Relaxed structures: Al4SbPAs2

A uniaxial stress strained Al4SbPAs2 along [001]. Positive strain is tensile. Indices refer to the conventional cell of the ordered crystal (Pm). On the hexagonal axes of the simpler crystal in which Sb and P aren't told apart, [001] is of the type <10-10>. The atoms and the rest of the lattice relaxed, so that the only stress is the imposed one.

Al4SbPAs2 (Pm), relaxed in PBE (CP2K):
{"group": "Pm", "cell": {"a": 7.112, "b": 4.105, "c": 7.119, "beta": 109.46}, "sites": [["Al", "1a", 0.0072, 0, 0.9814], ["Al", "1a", 0.5066, 0, 0.5045], ["Al", "1b", 0.0002, 0.5, 0.5185], ["Al", "1b", 0.4857, 0.5, 0.9945], ["As", "1a", 0.3758, 0, 0.1265], ["As", "1b", 0.3744, 0.5, 0.6249], ["P", "1a", 0.8746, 0, 0.6239], ["Sb", "1b", 0.8754, 0.5, 0.1258]]}

Al4SbPAs2 (Pm), -0.75% uniaxial strain along [001], relaxed in PBEsol (VASP):
{"group": "Pm", "cell": {"a": 6.992, "b": 4.074, "c": 7.035, "beta": 109.09}, "sites": [["Al", "1a", 0.5051, 0, 0.5068], ["Al", "1a", 0.9814, 0, 0.0084], ["Al", "1b", 0.5198, 0.5, 0.0008], ["Al", "1b", 0.9947, 0.5, 0.485], ["As", "1a", 0.127, 0, 0.3761], ["As", "1b", 0.6239, 0.5, 0.374], ["P", "1a", 0.6225, 0, 0.874], ["Sb", "1b", 0.1255, 0.5, 0.8749]]}

Al4SbPAs2 (Pm), +0.75% uniaxial strain along [001], relaxed in PBEsol (VASP):
{"group": "Pm", "cell": {"a": 7.044, "b": 4.054, "c": 7.097, "beta": 109.75}, "sites": [["Al", "1a", 0.0076, 0, 0.9802], ["Al", "1a", 0.5056, 0, 0.5041], ["Al", "1b", 0.0003, 0.5, 0.5187], ["Al", "1b", 0.4851, 0.5, 0.9942], ["As", "1a", 0.3766, 0, 0.1275], ["As", "1b", 0.3746, 0.5, 0.6254], ["P", "1a", 0.874, 0, 0.6232], ["Sb", "1b", 0.8762, 0.5, 0.1268]]}

Al4SbPAs2 (Pm), +1.5% uniaxial strain along [001], relaxed in PBEsol (VASP):
{"group": "Pm", "cell": {"a": 7.047, "b": 4.045, "c": 7.15, "beta": 110.07}, "sites": [["Al", "1a", 0.0071, 0, 0.9796], ["Al", "1a", 0.5051, 0, 0.5036], ["Al", "1b", 0.4852, 0.5, 0.9939], ["Al", "1b", 0, 0.5, 0.5182], ["As", "1a", 0.3768, 0, 0.1277], ["As", "1b", 0.3749, 0.5, 0.6261], ["P", "1a", 0.874, 0, 0.6236], ["Sb", "1b", 0.8769, 0.5, 0.1274]]}

Al4SbPAs2 (Pm), +1.5% uniaxial strain along [001], relaxed in r2SCAN (VASP):
{"group": "Pm", "cell": {"a": 7.053, "b": 4.046, "c": 7.159, "beta": 110.1}, "sites": [["Al", "1a", 0.0073, 0, 0.9801], ["Al", "1a", 0.5049, 0, 0.5034], ["Al", "1b", 0.0003, 0.5, 0.518], ["Al", "1b", 0.485, 0.5, 0.9938], ["As", "1a", 0.3765, 0, 0.1271], ["As", "1b", 0.375, 0.5, 0.6262], ["P", "1a", 0.8745, 0, 0.6242], ["Sb", "1b", 0.8767, 0.5, 0.1271]]}

Al4SbPAs2 (Pm), +1.5% uniaxial strain along [001], relaxed in PBE (CP2K):
{"group": "Pm", "cell": {"a": 7.12, "b": 4.087, "c": 7.225, "beta": 110.06}, "sites": [["Al", "1a", 0.0064, 0, 0.9804], ["Al", "1a", 0.5057, 0, 0.5037], ["Al", "1b", 0.4857, 0.5, 0.994], ["Al", "1b", 0.9998, 0.5, 0.5176], ["As", "1a", 0.3762, 0, 0.1269], ["As", "1b", 0.375, 0.5, 0.6262], ["P", "1a", 0.8747, 0, 0.6245], ["Sb", "1b", 0.8765, 0.5, 0.1268]]}

Al4SbPAs2 (Pm), +1.5% uniaxial strain along [001], other dimensions held, relaxed in PBEsol (VASP):
{"group": "Pm", "cell": {"a": 7.051, "b": 4.064, "c": 7.15, "beta": 109.7}, "sites": [["Al", "1a", 0.007, 0, 0.9798], ["Al", "1a", 0.5053, 0, 0.5035], ["Al", "1b", 0.0001, 0.5, 0.5182], ["Al", "1b", 0.4851, 0.5, 0.9939], ["As", "1a", 0.3765, 0, 0.1274], ["As", "1b", 0.375, 0.5, 0.626], ["P", "1a", 0.8743, 0, 0.6238], ["Sb", "1b", 0.8766, 0.5, 0.1273]]}
